Relaxed structures: BAs

Hydrostatic pressure was applied to BAs. The atoms and the lattice relaxed at each pressure.

BAs (F-43m), at 4 GPa, relaxed in PBEsol (Quantum ESPRESSO):
{"group": "F-43m", "cell": {"a": 4.726}, "sites": [["As", "4a", 0, 0, 0], ["B", "4c", 0.25, 0.25, 0.25]]}

BAs (F-43m), at 8 GPa, relaxed in PBEsol (Quantum ESPRESSO):
{"group": "F-43m", "cell": {"a": 4.688}, "sites": [["As", "4a", 0, 0, 0], ["B", "4c", 0.25, 0.25, 0.25]]}

BAs (F-43m), at 8 GPa, relaxed in PBE (VASP):
{"group": "F-43m", "cell": {"a": 4.73}, "sites": [["As", "4a", 0, 0, 0], ["B", "4c", 0.25, 0.25, 0.25]]}

BAs (F-43m), at 12 GPa, relaxed in PBEsol (Quantum ESPRESSO):
{"group": "F-43m", "cell": {"a": 4.653}, "sites": [["As", "4a", 0, 0, 0], ["B", "4c", 0.25, 0.25, 0.25]]}

BAs (F-43m), at 16 GPa, relaxed in PBEsol (Quantum ESPRESSO):
{"group": "F-43m", "cell": {"a": 4.621}, "sites": [["As", "4a", 0, 0, 0], ["B", "4c", 0.25, 0.25, 0.25]]}

BAs (F-43m), at 16 GPa, relaxed in PBE (VASP):
{"group": "F-43m", "cell": {"a": 4.66}, "sites": [["As", "4a", 0, 0, 0], ["B", "4c", 0.25, 0.25, 0.25]]}
